Relaxed structures: Y3CuAl5

The outermost plane of Y on both faces of a (10-10) film of Y3CuAl5 was replaced by La, Tb or Lu. The film has 18 atoms in its cell. They relaxed, at the in-plane lattice that an earlier step gave it.

A (10-10) film of Y3CuAl5, about 12 Å thick (on the ordered crystal's own axes), relaxed in PBEsol:
18
Lattice="4.2616 0 0 0 6.952 0 0 0 23.9406" pbc="T T F"
Y 0 4.759 6.606
Al 2.131 6.927 6.777
Al 2.131 2.678 7.634
Y 0 0.647 8.871
Al 2.131 5.14 8.945
Cu 0 3.471 9.053
Al 2.131 2.685 10.403
Al 2.131 0.033 10.94
Y 0 4.943 11.448
Y 0 1.467 12.492
Al 2.131 3.509 13.001
Al 2.131 6.161 13.538
Cu 0 6.947 14.887
Al 2.131 1.664 14.996
Y 0 4.123 15.07
Al 2.131 6.154 16.307
Al 2.131 3.451 17.163
Y 0 1.283 17.334

A (10-10) film of Y3CuAl5, about 12 Å thick (on the ordered crystal's own axes), with La for the outermost Y, relaxed in PBEsol:
18
Lattice="4.2616 0 0 0 6.952 0 0 0 23.7286" pbc="T T F"
La 0 4.685 6.258
Al 2.131 0.05 6.642
Al 2.131 2.658 7.571
Y 0 0.652 8.785
Al 2.131 5.138 8.786
Cu 0 3.494 8.909
Al 2.131 2.693 10.311
Al 2.131 0.03 10.823
Y 0 4.933 11.328
Y 0 1.457 12.4
Al 2.131 3.506 12.906
Al 2.131 6.169 13.417
Cu 0 0.018 14.82
Al 2.131 1.662 14.943
Y 0 4.128 14.944
Al 2.131 6.134 16.158
Al 2.131 3.526 17.087
La 0 1.209 17.471

A (10-10) film of Y3CuAl5, about 12 Å thick (on the ordered crystal's own axes), with Tb for the outermost Y, spin-polarized, relaxed in PBEsol:
18
Lattice="4.2616 0 0 0 6.952 0 0 0 23.7286" pbc="T T F"
Tb 0 4.746 6.446
Al 2.131 0.002 6.677
Al 2.131 2.671 7.546
Y 0 0.646 8.773
Al 2.131 5.132 8.829
Cu 0 3.479 8.933
Al 2.131 2.684 10.301
Al 2.131 0.032 10.834
Y 0 4.939 11.337
Y 0 1.463 12.392
Al 2.131 3.508 12.895
Al 2.131 6.16 13.428
Cu 0 0.003 14.795
Al 2.131 1.656 14.899
Y 0 4.122 14.956
Al 2.131 6.147 16.183
Al 2.131 3.478 17.051
Tb 0 1.27 17.283

A (10-10) film of Y3CuAl5, about 12 Å thick (on the ordered crystal's own axes), with Lu for the outermost Y, relaxed in PBEsol:
18
Lattice="4.2616 0 0 0 6.952 0 0 0 23.7286" pbc="T T F"
Lu 0 4.79 6.591
Al 2.131 6.891 6.676
Al 2.131 2.69 7.512
Y 0 0.639 8.753
Al 2.131 5.141 8.86
Cu 0 3.468 8.951
Al 2.131 2.683 10.291
Al 2.131 0.036 10.837
Y 0 4.946 11.347
Y 0 1.469 12.382
Al 2.131 3.512 12.891
Al 2.131 6.159 13.438
Cu 0 6.944 14.778
Al 2.131 1.665 14.869
Y 0 4.115 14.975
Al 2.131 6.166 16.217
Lu 0 1.314 17.138
Al 2.131 3.415 17.052
